Relaxed structures: La4Rh3

Biaxial strain was applied to La4Rh3 in the (110) plane. Positive strain is tensile. The atoms and the rest of the lattice relaxed, so that the only stress is the imposed one.

La4Rh3 (I-43d), relaxed in PBE (GPAW):
{"group": "I-43d", "cell": {"a": 9.032}, "sites": [["La", "16c", 0.0565, 0.0565, 0.0565], ["Rh", "12a", 0, 0.25, 0.375]]}

La4Rh3 (I-43d), +0.5% biaxial strain in the (110) plane, relaxed in r2SCAN (VASP):
{"group": "Fdd2", "cell": {"a": 12.635, "b": 12.772, "c": 9.031}, "sites": [["La", "16b", 0.0707, 0.3749, 0.5536], ["La", "16b", 0.1247, 0.0723, 0.6965], ["Rh", "8a", 0, 0, 0.3745], ["Rh", "16b", 0.0633, 0.3124, 0.2502]]}

La4Rh3 (I-43d), +0.5% biaxial strain in the (110) plane, relaxed in PBE (GPAW):
{"group": "Fdd2", "cell": {"a": 12.7, "b": 12.837, "c": 9.077}, "sites": [["La", "16b", 0.068, 0.1251, 0.1938], ["La", "16b", 0.1249, 0.4305, 0.0563], ["Rh", "8a", 0, 0, 0.8753], ["Rh", "16b", 0.0633, 0.1876, 0.4998]]}

La4Rh3 (I-43d), +1% biaxial strain in the (110) plane, relaxed in r2SCAN (VASP):
{"group": "Fdd2", "cell": {"a": 12.564, "b": 12.836, "c": 9.076}, "sites": [["La", "16b", 0.0701, 0.1253, 0.1967], ["La", "16b", 0.1245, 0.4266, 0.0532], ["Rh", "8a", 0, 0, 0.8761], ["Rh", "16b", 0.0641, 0.1877, 0.4996]]}

La4Rh3 (I-43d), +1% biaxial strain in the (110) plane, relaxed in PBE (GPAW):
{"group": "Fdd2", "cell": {"a": 12.63, "b": 12.901, "c": 9.122}, "sites": [["La", "16b", 0.0676, 0.1252, 0.1941], ["La", "16b", 0.1247, 0.4295, 0.056], ["Rh", "8a", 0, 0, 0.8756], ["Rh", "16b", 0.064, 0.1878, 0.4996]]}

La4Rh3 (I-43d), +1.5% biaxial strain in the (110) plane, relaxed in r2SCAN (VASP):
{"group": "Fdd2", "cell": {"a": 12.493, "b": 12.899, "c": 9.121}, "sites": [["La", "16b", 0.0695, 0.3746, 0.5532], ["La", "16b", 0.1242, 0.0745, 0.6971], ["Rh", "8a", 0, 0, 0.3733], ["Rh", "16b", 0.0648, 0.3121, 0.2506]]}

La4Rh3 (I-43d), +1.5% biaxial strain in the (110) plane, relaxed in PBE (GPAW):
{"group": "Fdd2", "cell": {"a": 12.562, "b": 12.964, "c": 9.167}, "sites": [["La", "16b", 0.0671, 0.1253, 0.1943], ["La", "16b", 0.1246, 0.4285, 0.0558], ["Rh", "8a", 0, 0, 0.8759], ["Rh", "16b", 0.0647, 0.188, 0.4994]]}

La4Rh3 (I-43d), +1.5% biaxial strain in the (110) plane, other dimensions held, relaxed in r2SCAN (VASP):
{"group": "Fdd2", "cell": {"a": 12.708, "b": 12.899, "c": 9.121}, "sites": [["La", "16b", 0.072, 0.3748, 0.5519], ["La", "16b", 0.1246, 0.0745, 0.6983], ["Rh", "8a", 0, 0, 0.3741], ["Rh", "16b", 0.0638, 0.3125, 0.2503]]}

La4Rh3 (I-43d), +1.5% biaxial strain in the (110) plane, other dimensions held, relaxed in PBE (GPAW):
{"group": "Fdd2", "cell": {"a": 12.773, "b": 12.964, "c": 9.167}, "sites": [["La", "16b", 0.0693, 0.1252, 0.1954], ["La", "16b", 0.1247, 0.4285, 0.0546], ["Rh", "8a", 0, 0, 0.8756], ["Rh", "16b", 0.0638, 0.1876, 0.4997]]}
